B2Al3AsSb4 (Cm)

B2Al3AsSb4 was modelled from Ga2Al3AsSb4 (Cm; itself made from AlSb by substitution) by replacing Ga by B.

The geometry is from r2SCAN (VASP, 520 eV cutoff) under symmetry constraints. Single-point runs followed with the hybrid HSE06 (VASP). Values from PBEsol (VASP) follow a separate relaxation.

Computing times, on virtual CPUs of a shared Intel Xeon server
Method | k-points | One run
r2SCAN (VASP) | 6×4×6 | not given
r2SCAN (GPAW) | 6×4×6 | 7.6 min on 8 CPUs
PBEsol (VASP) | 6×4×6 | not given
TASK (GPAW) | 6×4×6 | 9.4 min on 6 CPUs
TPSSh (VASP) | 3×3×3 | not given
HSE06 (VASP) | 3×3×3 | not given
One run is the wall time to compute the 10-atom cell from scratch, at fixed geometry with those k-points, plus any analysis of its bands, orbitals and charges, which differs between methods.

Spin-orbit coupling is left out of the properties listed below, though the crystal holds Sb.

The crystal is monoclinic (Cm). Its primitive cell in JSON:
{"lattice_angstrom": [[4.008, 0.0, 0.0], [0.0, 1.5688, 5.594], [-2.004, -10.5132, -0.044]], "species": ["Al", "Al", "Al", "B", "B", "As", "Sb", "Sb", "Sb", "Sb"], "fractional": [[0.0076, 0.0169, 0.0152], [0.1928, 0.2045, 0.3856], [0.8001, 0.8071, 0.6003], [0.5943, 0.5772, 0.1886], [0.4055, 0.41, 0.8111], [0.0999, 0.3866, 0.1997], [0.502, 0.7178, 0.0039], [0.6843, 0.9069, 0.3687], [0.3105, 0.5326, 0.6209], [0.903, 0.1905, 0.8059]]}

Property | Method and value
Band gap (eV) | r2SCAN gives 0.00, HSE06 gives 0.47, PBEsol gives 0.00
Formation energy (eV/atom) | r2SCAN gives 0.087, PBEsol gives 0.184
Volume per atom (Å³) | r2SCAN gives 23.54, PBEsol gives 23.21

It has no band gap in r2SCAN.

At 0 K, the machine-learned potential PET-OMat-S+D3(BJ) finds no imaginary vibration in a supercell of 80 atoms. In r2SCAN it is unstable against its elements.